In5PAs2Sb2 (R3m)

The starting structure is that of InSb (F-43m), with 2/5 of the Sb replaced by As and 1/5 of the Sb replaced by P in one ordered arrangement.

The geometry is from PBE (VASP, 450 eV cutoff) under symmetry constraints. Values from the machine-learned potential PET-OMat-S follow a separate relaxation.

Computing times, on virtual CPUs of a shared server
Method | k-points | One run
PBE (VASP) | 8×8×8 | 2.7 min on 8 CPUs
PET-OMat-S | n/a | under 1 s on 1 CPU
One run is the wall time to compute the 10-atom cell from scratch, at fixed geometry with those k-points, plus any analysis of its bands, orbitals and charges, which differs between methods.

The density of states is a broadened average over interpolated bands, and can be 20% or more from the value at the Fermi level itself. The orbitals' densities at the program's own Fermi level add up to more than the PBE density of states. Two such values in three are over 10% too low, and some by half. The formation energy's elemental references include orthorhombic P.

The crystal is trigonal (R3m). Its primitive cell in fractional coordinates:
a, b, c = 4.47, 4.47, 18.474 Å; α, β, γ = 90°, 96.95°, 120°
P 0.7026 0.3513 0.0539
As 0.1006 0.5503 0.6509
As 0.4948 0.7474 0.2422
In 0.0088 0.0044 0.0133
In 0.1981 0.599 0.7971
In 0.403 0.2015 0.6045
In 0.5921 0.7961 0.3882
In 0.7972 0.3986 0.1957
Sb 0.9042 0.9521 0.8564
Sb 0.2985 0.1493 0.4478

At 0 K, PET-OMat-S finds no imaginary vibration in a supercell of 40 atoms.

Formation energy (eV/atom): PBE gives −0.156, PET-OMat-S gives −0.151
Volume per atom (Å³): PBE gives 31.66, PET-OMat-S gives 31.71
Bulk modulus (GPa): PET-OMat-S gives 43
Density of states at E_F (states/eV per atom): PBE gives 0.04

It has no band gap in PBE.